Relaxed structures: InS

In InS, one In atom in 16 was replaced by Zn or Cd. All runs used one cell of 32 atoms, in which the atoms and the lattice relaxed.

Zn substituting for In in InS (P63/mmc), 1 in 16, spin-polarized, relaxed in PBE+D3(BJ) (GPAW):
{"group": "P3m1", "cell": {"a": 7.742, "c": 15.894}, "sites": [["In", "1a", 0, 0, 0.1794], ["In", "1c", "2/3", "1/3", 0.6614], ["In", "1c", "2/3", "1/3", 0.8371], ["In", "3d", 0.0008, 0.5004, 0.1624], ["In", "3d", 0.0009, 0.5005, 0.3371], ["In", "3d", 0.1665, 0.3331, 0.8364], ["In", "3d", 0.1667, 0.3333, 0.6613], ["S", "1a", 0, 0, 0.5877], ["S", "1a", 0, 0, 0.9104], ["S", "1c", "2/3", "1/3", 0.0886], ["S", "1c", "2/3", "1/3", 0.4098], ["S", "3d", 0.0002, 0.5001, 0.5875], ["S", "3d", 0.0007, 0.5004, 0.9106], ["S", "3d", 0.1615, 0.323, 0.4048], ["S", "3d", 0.1625, 0.3251, 0.0925], ["Zn", "1a", 0, 0, 0.3475]]}

Cd substituting for In in InS (P63/mmc), 1 in 16, spin-polarized, relaxed in PBE+D3(BJ) (GPAW):
{"group": "P3m1", "cell": {"a": 7.779, "c": 15.928}, "sites": [["Cd", "1a", 0, 0, 0.3402], ["In", "1a", 0, 0, 0.167], ["In", "1c", "2/3", "1/3", 0.6622], ["In", "1c", "2/3", "1/3", 0.8376], ["In", "3d", 0.0021, 0.5011, 0.1635], ["In", "3d", 0.0049, 0.5025, 0.3384], ["In", "3d", 0.1666, 0.3332, 0.6615], ["In", "3d", 0.1667, 0.3334, 0.8365], ["S", "1a", 0, 0, 0.5888], ["S", "1a", 0, 0, 0.9094], ["S", "1c", "2/3", "1/3", 0.0912], ["S", "1c", "2/3", "1/3", 0.4073], ["S", "3d", 0.0006, 0.5003, 0.91], ["S", "3d", 0.1662, 0.3325, 0.0896], ["S", "3d", 0.1684, 0.3369, 0.4102], ["S", "3d", 0.5003, 0.0006, 0.589]]}
